WFe3 (P4/mmm)

WFe3 was built from CrNi3 (P4/mmm) by replacing Cr by W, then replacing Ni by Fe.

The geometry is from r2SCAN (VASP, 500 eV cutoff) under symmetry constraints. Single-point runs followed with PBEsol+SOC (VASP). Values from PBEsol (VASP) follow a separate relaxation.

Computing times, on virtual CPUs of a shared Intel Xeon server
Method | k-points | One run
r2SCAN (VASP) | 15×15×6 | not given
PBEsol (VASP) | 15×15×6 | not given
PBEsol+SOC (VASP) | 15×15×6 | not given
TPSS (VASP) | 15×15×6 | not given
PBEsol+DMFT (w2dynamics) | 22×22×12 | 12 min on 8 CPUs
One run is the wall time to compute the 4-atom cell from scratch, at fixed geometry with those k-points, plus any analysis of its bands, orbitals and charges, which differs between methods. DMFT's k-points and times are for primitive cells, which can have fewer atoms, and one run covers its bands and all the iterations of its loop.

The cell's proportions changed by 31% as it relaxed. r2SCAN tends to overstate a metal's moments. The density of states is a broadened average over interpolated bands, and can be 20% or more from the value at the Fermi level itself. Bulk WFe3 was computed with parallel spins. At its relaxed geometry under PBEsol, the lower of two antiparallel starts ends within 15 meV per magnetic atom, so the true order is left open.

The crystal is tetragonal (P4/mmm). Its primitive cell in JSON:
{"lattice_angstrom": [[2.9152, 0.0, 0.0], [0.0, 2.9152, 0.0], [0.0, 0.0, 5.9203]], "species": ["W", "Fe", "Fe", "Fe"], "fractional": [[0.0, 0.0, 0.0], [0.0, 0.0, 0.5], [0.5, 0.5, 0.2661], [0.5, 0.5, 0.7339]]}

Method | Formation energy (eV/atom) | Spin moment per atom (μB) | Volume per atom (Å³) | Density of states at E_F (states/eV per atom)
r2SCAN | 0.104 | 1.68 | 12.58 | 0.56
PBEsol | 0.043 | 1.46 | 12.05 | 0.73
PBEsol+SOC | n/a | 1.52 | n/a | 0.73

It has no band gap in r2SCAN, and the states at the Fermi level are mainly Fe d and W d. The force field EAM has no result, as it relaxes the parent to another structure. Dynamical mean-field theory (PBEsol+DMFT in w2dynamics; U = 6.6 eV and J = 0.82 eV on Fe d) describes the paramagnet at 600 K. Such results depend on U and J. The paramagnet is a bad metal, in which d electrons of Fe scatter too strongly to form quasiparticles, so it has no mass enhancement. It has unscreened d moments of up to 2.2 μB.

At 0 K, the machine-learned potential MACE-MPA-0 finds no imaginary vibration in a supercell of 16 atoms. In r2SCAN it is unstable against its elements.